Relaxed structures: Ge3Si

In strained Ge3Si, one Ge atom in 24 (site 2 of 3) was replaced by Ga, As or Bi. All runs used one cell of 32 atoms, in which the atoms and the lattice normal to the strained plane relaxed.

Ga substituting for Ge (site 2 of 3) in Ge3Si (R-3m), under +1% of biaxial strain in the (0001) plane ({111} on the underlying cubic axes), 1 in 24, relaxed in PBE:
{"group": "R3m", "cell": {"a": 8.114, "c": 39.265}, "sites": [["Ga", "3a", 0, 0, 0.2207], ["Ge", "3a", 0, 0, 0.2833], ["Ge", "3a", 0, 0, 0.4685], ["Ge", "3a", 0, 0, 0.532], ["Ge", "3a", 0, 0, 0.7166], ["Ge", "3a", 0, 0, 0.7797], ["Ge", "9b", 0.0005, 0.5002, 0.7801], ["Ge", "9b", 0.0006, 0.5003, 0.2833], ["Ge", "9b", 0.0017, 0.5009, 0.4686], ["Ge", "9b", 0.1667, 0.3335, 0.0499], ["Ge", "9b", 0.1683, 0.3365, 0.5529], ["Ge", "9b", 0.1688, 0.3376, 0.865], ["Si", "3a", 0, 0, 0.03], ["Si", "3a", 0, 0, 0.9697], ["Si", "9b", 0.0015, 0.5008, 0.97], ["Si", "9b", 0.1671, 0.3343, 0.3634]]}

As substituting for Ge (site 2 of 3) in Ge3Si (R-3m), under +1% of biaxial strain in the (0001) plane ({111} on the underlying cubic axes), 1 in 24, relaxed in PBE:
{"group": "R3m", "cell": {"a": 8.114, "c": 39.27}, "sites": [["As", "3a", 0, 0, 0.2196], ["Ge", "3a", 0, 0, 0.2845], ["Ge", "3a", 0, 0, 0.4678], ["Ge", "3a", 0, 0, 0.5312], ["Ge", "3a", 0, 0, 0.7163], ["Ge", "3a", 0, 0, 0.7804], ["Ge", "9b", 0, 0.5, 0.7164], ["Ge", "9b", 0.0033, 0.5017, 0.2203], ["Ge", "9b", 0.007, 0.5035, 0.5312], ["Ge", "9b", 0.167, 0.3339, 0.6172], ["Ge", "9b", 0.167, 0.3341, 0.1134], ["Ge", "9b", 0.1673, 0.3346, 0.801], ["Si", "3a", 0, 0, 0.0304], ["Si", "3a", 0, 0, 0.9702], ["Si", "9b", 0.0007, 0.5003, 0.0303], ["Si", "9b", 0.1676, 0.3352, 0.3033]]}

Bi substituting for Ge (site 2 of 3) in Ge3Si (R-3m), under +1% of biaxial strain in the (0001) plane ({111} on the underlying cubic axes), 1 in 24, relaxed in PBE:
{"group": "R3m", "cell": {"a": 8.114, "c": 39.689}, "sites": [["Bi", "3a", 0, 0, 0.2202], ["Ge", "3a", 0, 0, 0.2897], ["Ge", "3a", 0, 0, 0.4678], ["Ge", "3a", 0, 0, 0.5308], ["Ge", "3a", 0, 0, 0.7163], ["Ge", "3a", 0, 0, 0.7787], ["Ge", "9b", 0.0001, 0.5, 0.7165], ["Ge", "9b", 0.0024, 0.5012, 0.4667], ["Ge", "9b", 0.0031, 0.5015, 0.2204], ["Ge", "9b", 0.027, 0.5135, 0.5293], ["Ge", "9b", 0.1672, 0.3343, 0.1132], ["Ge", "9b", 0.1674, 0.3348, 0.6173], ["Si", "3a", 0, 0, 0.0304], ["Si", "3a", 0, 0, 0.9706], ["Si", "9b", 0.1672, 0.3344, 0.364], ["Si", "9b", 0.169, 0.338, 0.3045]]}
